Relaxed structures: W2SeTe3

The Se and Te atoms of W2SeTe3 were arranged in different patterns on the sites that they share. All patterns used one cell of 12 atoms with 8 of these sites, and the atoms and the lattice relaxed.

W2SeTe3 (P3m1), P3m1 order with 7% unlike pairs, relaxed in rVV10:
{"group": "P3m1", "cell": {"a": 3.533, "c": 13.995}, "sites": [["Se", "1a", 0, 0, 0.1237], ["Te", "1a", 0, 0, 0.3729], ["Te", "1c", "2/3", "1/3", 0.6221], ["Te", "1c", "2/3", "1/3", 0.8873], ["W", "1a", 0, 0, 0.7546], ["W", "1c", "2/3", "1/3", 0.2394]]}

W2SeTe3 (P-3m1), relaxed in rVV10:
{"group": "P-3m1", "cell": {"a": 3.534, "c": 28.008}, "sites": [["Se", "2d", "1/3", "2/3", 0.3128], ["Te", "2d", "1/3", "2/3", 0.4373], ["Te", "2d", "1/3", "2/3", 0.8052], ["Te", "2d", "1/3", "2/3", 0.9377], ["W", "2d", "1/3", "2/3", 0.1285], ["W", "2d", "1/3", "2/3", 0.6293]]}

W2SeTe3 (P-6m2), P3m1 order with 0% unlike pairs, relaxed in rVV10:
{"group": "P-6m2", "cell": {"a": 3.531, "c": 28.019}, "sites": [["Se", "2g", 0, 0, 0.0584], ["Te", "2g", 0, 0, 0.4337], ["Te", "2i", "2/3", "1/3", 0.1767], ["Te", "2i", "2/3", "1/3", 0.3092], ["W", "1e", "2/3", "1/3", 0], ["W", "1f", "2/3", "1/3", 0.5], ["W", "2g", 0, 0, 0.2429]]}
